Tl3BiTe4 (I4/mmm)

Tl3BiTe4 was built from In3BiTe4 (I4/mmm) by replacing In by Tl.

VASP relaxed the cell in r2SCAN, with PBE PAW potentials (Te, Tl_d, Bi_d), a 520 eV cutoff, Gaussian smearing of 0.1 eV. That geometry also served for the hybrid HSE06 (VASP) and RPA@r2SCAN (VASP). A copy was also relaxed with PBEsol (VASP).

Computing times, on virtual CPUs of a shared AMD EPYC server
Method | k-points | One run
r2SCAN (VASP) | 8×8×8 | not given
r2SCAN (GPAW) | 8×8×8 | 17 min on 8 CPUs
PBEsol (VASP) | 8×8×8 | not given
TM (VASP) | 8×8×8 | not given
HSE06 (VASP) | 6×6×6 | not given
RPA@r2SCAN (VASP) | n/a | not given
One run is the wall time to compute the 8-atom cell from scratch, at fixed geometry with those k-points, plus any analysis of its bands, orbitals and charges, which differs between methods. HSE06 (VASP) takes its exact exchange from every second k-point along each axis. The RPA's time for a cell covers about twenty starts of its program, on the primitive cell and several k-meshes, which count as one run.

The RPA's numerical error is about 5 meV per atom in a crystal with a clear gap and 15 in one without, or at times three times that, so it doesn't resolve smaller differences. HSE06 tends to make a metal's bands too wide and its moments too large, so a GGA is often nearer to measurement. The density of states is a broadened average over interpolated bands, and can be 20% or more from the value at the Fermi level itself. A review of the runs doubts the density of states, as the average over energy may be far from the value at the Fermi level itself, and can even change the other way.

The crystal is tetragonal (I4/mmm). Its primitive cell in POSCAR format:
Tl3BiTe4
1.0
-3.1878 3.1878 6.6368
3.1878 -3.1878 6.6368
3.1878 3.1878 -6.6368
Tl Te Bi
3 4 1
Direct
0.5 0.5 0
0.75 0.25 0.5
0.25 0.75 0.5
0.5 0 0.5
0 0.5 0.5
0.2384 0.2384 0
0.7616 0.7616 0
0 0 0

Property | Method and value
Formation energy (eV/atom) | r2SCAN gives −0.251, PBEsol gives −0.180, RPA@r2SCAN gives −0.200
Volume per atom (Å³) | r2SCAN gives 33.72, PBEsol gives 32.08
Density of states at E_F (states/eV per atom) | r2SCAN gives 0.48, HSE06 gives 0.33, PBEsol gives 0.51

It has no band gap in r2SCAN, and the states at the Fermi level are mainly Te p and Tl s. It has none in HSE06 either.

At 0 K, the machine-learned potential PET-MAD-S 1.6 finds it unstable, with imaginary vibration at the zone centre (down to 40i cm⁻¹).